Relaxed structures: Cr2AuSe4

The amount of P in Cr2AuSe4 was varied, by putting it in place of one Se atom in cells of 28 and 14 atoms. In each cell the atoms and the lattice relaxed.

P substituting for Se in Cr2AuSe4 (Fd-3m), 6.25% P, spin-polarized, relaxed in PBEsol:
28
Lattice="0 -5.2052 5.2052 -0.0296 -5.232 -5.232 10.4216 0.0296 0.0296" pbc="T T T"
Se 1.145 -6.378 -4.044
Se 9.213 -4.025 -4.025
Cr 1.273 -3.905 -3.905
Se 3.745 -3.778 -3.778
Au 2.602 -7.811 -2.606
Au 7.919 -2.474 -2.474
Se 8.978 -6.69 -1.485
Se 1.394 -3.748 -1.43
Se 3.704 -1.423 -1.423
Cr 6.522 -6.524 -1.318
Cr 3.887 -3.888 -1.304
Cr 1.162 -1.274 -1.274
Se 1.145 -9.249 -1.173
Se 4.044 -6.367 -1.162
Se 6.382 -4.034 -1.181
P 9.232 -1.134 -1.134
Au 10.369 -5.24 -0.035
Au 5.186 -0.005 -0.005
Se 6.382 -6.387 1.172
Se 4.041 -4.036 1.17
Cr 9.141 -1.269 1.225
Cr 3.887 -6.51 1.317
Cr 6.511 -3.909 1.296
Se 8.993 -3.759 1.446
Se 6.669 -1.429 1.424
Se 1.394 -6.635 1.457
Se 6.669 -3.781 3.776
Cr 9.141 -3.98 3.936

P substituting for Se in Cr2AuSe4 (Fd-3m), 6.25% P, spin-polarized, relaxed in r2SCAN:
28
Lattice="0 -5.2899 5.2899 -0.0097 -5.2975 -5.2975 10.6072 0.0096 0.0096" pbc="T T T"
Se 9.384 -4.091 -4.091
Cr 1.299 -3.979 -3.979
Se 3.817 -3.842 -3.842
Au 2.646 -7.928 -2.638
Au 8.12 -2.478 -2.478
Se 9.144 -6.764 -1.474
Se 1.441 -3.835 -1.461
Se 3.813 -1.452 -1.452
Cr 6.647 -6.618 -1.328
Cr 3.973 -3.959 -1.326
Cr 1.255 -1.327 -1.327
Se 4.126 -6.479 -1.189
Se 6.509 -4.087 -1.212
P 9.448 -1.139 -1.139
Au 10.584 -5.312 -0.023
Au 5.284 -0.004 -0.004
Se 6.509 -6.502 1.203
Se 4.108 -4.101 1.189
Se 1.172 -1.194 1.186
Cr 3.973 -6.616 1.331
Cr 6.619 -3.985 1.305
Cr 9.271 -1.319 1.278
Se 9.14 -3.842 1.448
Se 6.766 -1.464 1.439
Se 1.441 -6.751 1.455
Se 6.766 -3.851 3.826
Cr 9.271 -4.012 3.971
Se 1.172 -4.104 4.096

P substituting for Se in Cr2AuSe4 (Fd-3m), 6.25% P, spin-polarized, relaxed in HSE06:
28
Lattice="0 -5.3046 5.3046 0.0087 -5.2989 -5.2989 10.6217 -0.0087 -0.0087" pbc="T T T"
Se 9.422 -4.116 -4.116
Cr 1.32 -3.989 -3.989
Se 3.835 -3.846 -3.846
Au 2.655 -7.949 -2.644
Au 8.134 -2.507 -2.507
Se 9.166 -6.784 -1.479
Se 1.46 -3.846 -1.472
Se 3.827 -1.463 -1.463
Cr 6.667 -6.633 -1.328
Cr 3.988 -3.972 -1.332
Cr 1.283 -1.342 -1.342
Se 4.146 -6.492 -1.188
Se 6.525 -4.101 -1.205
P 9.471 -1.148 -1.148
Au 10.619 -5.327 -0.023
Au 5.297 -0.006 -0.006
Se 6.525 -6.51 1.204
Se 4.12 -4.12 1.185
Se 1.162 -1.201 1.172
Cr 3.988 -6.636 1.333
Cr 6.63 -3.995 1.309
Cr 9.275 -1.346 1.284
Se 9.148 -3.861 1.443
Se 6.775 -1.479 1.443
Se 1.46 -6.777 1.459
Se 6.775 -3.862 3.826
Cr 9.275 -4.021 3.959
Se 1.162 -4.133 4.103

P substituting for Se in Cr2AuSe4 (Fd-3m), 12.5% P, spin-polarized, relaxed in PBEsol:
14
Lattice="-5.17 0 5.17 -5.2203 -0.0504 -5.2203 5.17 -5.17 0" pbc="T T T"
Se -1.218 -4.041 -4.041
Se -4.041 -1.218 -4.041
Au -2.478 -2.478 -2.478
Se -6.681 -1.511 -1.511
Se 1.399 -3.771 -1.445
Se -4.041 -4.041 -1.218
P -1.149 -1.149 -1.149
Au -5.256 -0.086 -0.086
Cr -1.29 -1.29 1.207
Cr -3.918 -3.918 1.252
Se -1.445 -3.771 1.399
Se -3.771 -1.445 1.399
Cr -1.29 -3.963 3.88
Cr -3.963 -1.29 3.88

P substituting for Se in Cr2AuSe4 (Fd-3m), 12.5% P, spin-polarized, relaxed in r2SCAN:
14
Lattice="-5.2706 0 5.2706 -5.2858 -0.0152 -5.2858 5.2706 -5.2706 0" pbc="T T T"
Se -1.232 -4.095 -4.095
Se -4.095 -1.232 -4.095
Au -2.473 -2.473 -2.473
Se 1.426 -3.845 -1.476
Se -6.752 -1.482 -1.482
Se -4.095 -4.095 -1.232
P -1.14 -1.14 -1.14
Au -5.313 -0.042 -0.042
Cr -3.992 -3.992 1.279
Cr -1.329 -1.329 1.277
Se -1.476 -3.845 1.426
Se -3.845 -1.476 1.426
Cr -1.329 -3.993 3.941
Cr -3.993 -1.329 3.941

P substituting for Se in Cr2AuSe4 (Fd-3m), 12.5% P, spin-polarized, relaxed in HSE06:
14
Lattice="-5.3111 0 5.3111 -5.2656 0.0455 -5.2656 5.3111 -5.3111 0" pbc="T T T"
Se -1.182 -4.084 -4.084
Se -4.084 -1.182 -4.084
Au -2.471 -2.471 -2.471
Se 1.461 -3.85 -1.474
Se -6.743 -1.432 -1.432
Se -4.084 -4.084 -1.182
P -1.119 -1.119 -1.119
Au -5.295 0.016 0.016
Cr -3.984 -3.984 1.327
Cr -1.342 -1.342 1.317
Se -1.474 -3.85 1.461
Se -3.85 -1.474 1.461
Cr -1.342 -3.994 3.969
Cr -3.994 -1.342 3.969
